Relaxed structures: ZrNbN2

Biaxial strain was applied to ZrNbN2 in the (001) plane. Positive strain is tensile. The atoms and the rest of the lattice relaxed, so that the only stress is the imposed one.

ZrNbN2 (I41/amd), +1% biaxial strain in the (001) plane, relaxed in LDA (VASP):
{"group": "I4_1/amd", "origin": 2, "cell": {"a": 4.49, "c": 8.839}, "sites": [["N", "8e", 0, 0.25, 0.1268], ["Nb", "4b", 0, 0.25, 0.375], ["Zr", "4a", 0, 0.25, 0.875]]}

ZrNbN2 (I41/amd), +2% biaxial strain in the (001) plane, relaxed in LDA (VASP):
{"group": "I4_1/amd", "origin": 2, "cell": {"a": 4.534, "c": 8.807}, "sites": [["N", "8e", 0, 0.25, 0.1269], ["Nb", "4b", 0, 0.25, 0.375], ["Zr", "4a", 0, 0.25, 0.875]]}

ZrNbN2 (I41/amd), +3% biaxial strain in the (001) plane, relaxed in LDA (VASP):
{"group": "I4_1/amd", "origin": 2, "cell": {"a": 4.578, "c": 8.776}, "sites": [["N", "8e", 0, 0.25, 0.1269], ["Nb", "4b", 0, 0.25, 0.375], ["Zr", "4a", 0, 0.25, 0.875]]}

ZrNbN2 (I41/amd), +3% biaxial strain in the (001) plane, other dimensions held, relaxed in LDA (VASP):
{"group": "I4_1/amd", "origin": 2, "cell": {"a": 4.578, "c": 8.871}, "sites": [["N", "8e", 0, 0.25, 0.1268], ["Nb", "4b", 0, 0.25, 0.375], ["Zr", "4a", 0, 0.25, 0.875]]}
